Relaxed structures: FeCo2Ni3

In FeCo2Ni3, every Co atom was replaced by Mn or Pd. Each began in the structure of FeCo2Ni3, and the atoms and the lattice relaxed within its symmetry.

FePd2Ni3 (P4mm), held on the lattice of FeCo2Ni3, spin-polarized, relaxed in PBEsol:
{"group": "P4mm", "cell": {"a": 2.446, "c": 10.548}, "sites": [["Fe", "1b", 0.5, 0.5, 0.4852], ["Ni", "1a", 0, 0, 0.332], ["Ni", "1b", 0.5, 0.5, 0.1791], ["Ni", "1b", 0.5, 0.5, 0.8353], ["Pd", "1a", 0, 0, 0.0072], ["Pd", "1a", 0, 0, 0.6612]]}
